Computed properties of Ca2ScS3 (P-3m1)

Ca2ScS3 was modelled from Ca2YS3 (P-3m1) by replacing Y by Sc.

Method
PBEsol: plane-wave DFT, gave the structure
HSE06: hybrid DFT, relaxed for itself
PET-OMat-S: machine-learned potential, relaxed for itself
r2SCAN: meta-GGA DFT, relaxed for itself

Computing times, on virtual CPUs of a shared AMD EPYC server
Method | k-points | One run
PBEsol | 11×11×4 | 8.4 s on 1 CPU
r2SCAN | 11×11×4 | 18 s on 1 CPU
HSE06 | 9×9×3 | 1.8 min on 4 CPUs
PET-OMat-S | n/a | under 1 s on 1 CPU
One run is the wall time to compute the 6-atom cell from scratch, at fixed geometry with those k-points, plus any analysis of its bands, orbitals and charges, which differs between methods.

The formation energy's elemental references include the S8 molecule. HSE06 tends to make a metal's bands too wide and its moments too large, so a GGA is often nearer to measurement. The density of states is a broadened average over interpolated bands, and can be 20% or more from the value at the Fermi level itself.

Structure
The crystal is trigonal (P-3m1). Its primitive cell in fractional coordinates:
a, b, c = 3.827, 3.827, 9.547 Å; α, β, γ = 90°, 90°, 120°
S 0 0 0.5
S 0.3333 0.6667 0.8497
S 0.6667 0.3333 0.1503
Ca 0.3333 0.6667 0.3272
Ca 0.6667 0.3333 0.6728
Sc 0 0 0

Properties
Property | Method and value
Formation energy (eV/atom) | PBEsol gives −2.127, HSE06 gives −2.188, PET-OMat-S gives −2.031, r2SCAN gives −2.332
Volume per atom (Å³) | PBEsol gives 20.18, HSE06 gives 20.80, PET-OMat-S gives 21.10, r2SCAN gives 20.92
Bulk modulus (GPa) | PBEsol gives 75, PET-OMat-S gives 69, r2SCAN gives 74
Density of states at E_F (states/eV per atom) | PBEsol gives 0.28, HSE06 gives 0.24, r2SCAN gives 0.30
Shear modulus (GPa) | PBEsol gives 52, PET-OMat-S gives 47, r2SCAN gives 52
Debye temperature from elasticity (K) | PBEsol gives 499, PET-OMat-S gives 478, r2SCAN gives 505

It has no band gap in PBEsol. It has none in HSE06 either.

Stability
At 0 K, PBEsol finds no imaginary vibration at the zone centre.